Relaxed structures: Mn2NiZn

Films of Mn2NiZn with (110) faces were cut to different thicknesses. Each has the bulk's composition, and bare surfaces. The in-plane lattice was held at the bulk's, and all atoms relaxed.

Mn2NiZn (P4/mmm), spin-polarized, relaxed in PBE (VASP):
{"group": "P4/mmm", "cell": {"a": 2.929, "c": 6.136}, "sites": [["Mn", "2g", 0, 0, 0.236], ["Ni", "1c", 0.5, 0.5, 0], ["Zn", "1d", 0.5, 0.5, 0.5]]}

The (110) surface of Mn2NiZn (P4/mmm), 4.1 Å film, spin-polarized, relaxed in PBE (VASP):
8
Lattice="6.1368 0 0 0 4.1416 0 0 0 15.0671" pbc="T T F"
Zn 3.068 0 6.447
Mn 1.438 2.071 6.462
Mn 4.699 2.071 6.462
Ni 0 0 6.661
Ni 0 2.071 8.406
Mn 1.438 0 8.605
Mn 4.699 0 8.605
Zn 3.068 2.071 8.62

The (110) surface of Mn2NiZn (P4/mmm), 6.2 Å film, spin-polarized, relaxed in PBE (VASP):
12
Lattice="6.1368 0 0 0 4.1416 0 0 0 17.1341" pbc="T T F"
Mn 1.401 2.071 6.442
Mn 4.736 2.071 6.442
Zn 3.068 0 6.46
Ni 0 0 6.667
Mn 1.477 0 8.567
Mn 4.66 0 8.567
Ni 0 2.071 8.567
Zn 3.068 2.071 8.567
Ni 0 0 10.467
Zn 3.068 0 10.674
Mn 1.401 2.071 10.693
Mn 4.736 2.071 10.693

The (110) surface of Mn2NiZn (P4/mmm), 8.3 Å film, spin-polarized, relaxed in PBE (VASP):
16
Lattice="6.1368 0 0 0 4.1416 0 0 0 19.2012" pbc="T T F"
Mn 1.403 2.071 6.433
Mn 4.734 2.071 6.433
Zn 3.068 0 6.462
Ni 0 0 6.684
Zn 3.068 2.071 8.513
Mn 1.472 0 8.577
Mn 4.665 0 8.577
Ni 0 2.071 8.561
Ni 0 0 10.64
Mn 1.472 2.071 10.624
Mn 4.665 2.071 10.624
Zn 3.068 0 10.688
Ni 0 2.071 12.517
Zn 3.068 2.071 12.739
Mn 1.403 0 12.768
Mn 4.734 0 12.768
